Computed properties of MgPd2Sn2 (P4/nmm)

MgPd2Sn2 was modelled from EuPd2Sn2 (P4/nmm) by replacing Eu by Mg.

The geometry is from PBEsol (VASP, 520 eV cutoff) under symmetry constraints. Values from the machine-learned potential SevenNet-0 follow a separate relaxation.

Computing times, on virtual CPUs of a shared server
Method | k-points | One run
PBEsol (VASP) | 7×7×3 | 60 s on 6 CPUs
r2SCAN (VASP) | 7×7×3 | 3.3 min on 2 CPUs
SevenNet-0 | n/a | under 1 s on 1 CPU
One run is the wall time to compute the 10-atom cell from scratch, at fixed geometry with those k-points, plus any analysis of its bands, orbitals and charges, which differs between methods.

The cell's proportions changed by 32% as it relaxed. A machine-learned potential finds that this structure, once disturbed, distorts and gains at least 94 meV per atom. The density of states is a broadened average over interpolated bands, and can be 20% or more from the value at the Fermi level itself.

Tetragonal, P4/nmm (No. 129, origin choice 1), with a = 4.035 Å, c = 12.540 Å
Pd 2c (1/2, 0, 0.3475), 2a (0, 0, 0)
Sn 2b (0, 0, 1/2), 2c (1/2, 0, 0.1400)
Mg 2c (0, 1/2, 0.2747)

Formation energy (eV/atom): PBEsol gives −0.346, SevenNet-0 gives −0.381
Volume per atom (Å³): PBEsol gives 20.41, SevenNet-0 gives 21.32
Density of states at E_F (states/eV per atom): PBEsol gives 0.41

It has no band gap in PBEsol, and the states at the Fermi level are mainly Pd d and Sn p. With 9×9×4 k-points in place of 7×7×3, PBEsol gives a density of states at E_F of 0.45 states/eV per atom.

At 0 K, SevenNet-0 finds it unstable against strain.